Relaxed structures: CaHfNi4Si4

A uniaxial stress strained CaHfNi4Si4 along [100]. Positive strain is tensile. Indices refer to the conventional cell of the ordered crystal (C2/m). On the tetragonal axes of the simpler crystal in which Ca and Hf aren't told apart, [100] is of the type <101>. The atoms and the rest of the lattice relaxed, so that the only stress is the imposed one.

CaHfNi4Si4 (C2/m), -2% uniaxial strain along [100], relaxed in PBEsol (VASP):
{"group": "C2/m", "cell": {"a": 10.034, "b": 3.862, "c": 7.721, "beta": 111.74}, "sites": [["Ca", "2c", 0, 0, 0.5], ["Hf", "2a", 0, 0, 0], ["Ni", "4i", 0.2473, 0, 0.8791], ["Ni", "4i", 0.2493, 0.5, 0.6272], ["Si", "4i", 0.122, 0.5, 0.818], ["Si", "4i", 0.1275, 0.5, 0.3068]]}

CaHfNi4Si4 (C2/m), -1% uniaxial strain along [100], relaxed in PBEsol (VASP):
{"group": "C2/m", "cell": {"a": 10.136, "b": 3.847, "c": 7.695, "beta": 111.82}, "sites": [["Ca", "2c", 0, 0, 0.5], ["Hf", "2a", 0, 0, 0], ["Ni", "4i", 0.2468, 0, 0.8784], ["Ni", "4i", 0.2489, 0.5, 0.6278], ["Si", "4i", 0.121, 0.5, 0.8178], ["Si", "4i", 0.127, 0.5, 0.3061]]}

CaHfNi4Si4 (C2/m), +1% uniaxial strain along [100], relaxed in PBEsol (VASP):
{"group": "C2/m", "cell": {"a": 10.341, "b": 3.816, "c": 7.652, "beta": 112.0}, "sites": [["Ca", "2c", 0, 0, 0.5], ["Hf", "2a", 0, 0, 0], ["Ni", "4i", 0.2462, 0, 0.8772], ["Ni", "4i", 0.2482, 0.5, 0.6287], ["Si", "4i", 0.1192, 0.5, 0.8176], ["Si", "4i", 0.126, 0.5, 0.3047]]}

CaHfNi4Si4 (C2/m), +2% uniaxial strain along [100], relaxed in PBEsol (VASP):
{"group": "C2/m", "cell": {"a": 10.444, "b": 3.802, "c": 7.636, "beta": 112.12}, "sites": [["Ca", "2c", 0, 0, 0.5], ["Hf", "2a", 0, 0, 0], ["Ni", "4i", 0.2462, 0, 0.8767], ["Ni", "4i", 0.2478, 0.5, 0.6291], ["Si", "4i", 0.1186, 0.5, 0.8175], ["Si", "4i", 0.1255, 0.5, 0.3041]]}

CaHfNi4Si4 (C2/m), +2% uniaxial strain along [100], other dimensions held, relaxed in PBEsol (VASP):
{"group": "C2/m", "cell": {"a": 10.444, "b": 3.832, "c": 7.692, "beta": 112.29}, "sites": [["Ca", "2c", 0, 0, 0.5], ["Hf", "2a", 0, 0, 0], ["Ni", "4i", 0.2462, 0, 0.8767], ["Ni", "4i", 0.2481, 0.5, 0.6294], ["Si", "4i", 0.1194, 0.5, 0.818], ["Si", "4i", 0.1262, 0.5, 0.3042]]}
